KAgTa2O6 (P4/mmm)

KAgTa2O6 was modelled from KTaO3 (Pm-3m) by making a 1 + 1 superlattice of K and Ag (001) planes.

The geometry is from PBE (our DFT code, 420 eV cutoff) under symmetry constraints. Single-point runs followed with the hybrid HSE06@PBE (GPAW) and r2SCAN (VASP). Values from the machine-learned potential MACE-MPA-0 follow a separate relaxation.

Computing times, on virtual CPUs of a shared Intel Xeon (Granite Rapids) server
Method | k-points | One run
PBE (our DFT code) | 6×6×3 | 19 s on 1 CPU
r2SCAN (VASP) | 6×6×3 | not given
HSE06@PBE (GPAW) | 3×3×2 | not given
MACE-MPA-0 | n/a | under 1 s on 1 CPU
One run is the wall time to compute the 10-atom cell from scratch, at fixed geometry with those k-points, plus any analysis of its bands, orbitals and charges, which differs between methods.

The HSE06@PBE k-mesh misses a band edge, which was reached by a step of 0.21 eV along the PBE bands.

data_KAgTa2O6
_symmetry_space_group_name_H-M 'P4/mmm'
_symmetry_Int_Tables_number 123
_cell_length_a 4.009
_cell_length_b 4.009
_cell_length_c 8.014
_cell_angle_alpha 90
_cell_angle_beta 90
_cell_angle_gamma 90
loop_
_atom_site_label
_atom_site_fract_x
_atom_site_fract_y
_atom_site_fract_z
O1 0 0.5 0.2496
O2 0 0 0
O3 0 0 0.5
Ag1 0.5 0.5 0
K1 0.5 0.5 0.5
Ta1 0 0 0.2483

Ta has 6 O at 1.99 to 2.02 Å.

Property | Method and value
Band gap (eV) | PBE gives 2.12, HSE06@PBE gives 3.88, r2SCAN gives 2.47
Formation energy (eV/atom) | PBE gives −2.311, MACE-MPA-0 gives −2.480
Volume per atom (Å³) | PBE gives 12.88, MACE-MPA-0 gives 12.97
Bulk modulus (GPa) | PBE gives 196, MACE-MPA-0 gives 186
Harmonic-mean electron mass (m_e) | PBE gives 0.418
Shear modulus (GPa) | PBE gives 89, MACE-MPA-0 gives 93

In PBE the gap is indirect; the valence edge is mainly O p; the conduction edge is mainly Ta d.

At 0 K, PBE finds it unstable, with imaginary vibration at the zone centre (down to 66i cm⁻¹).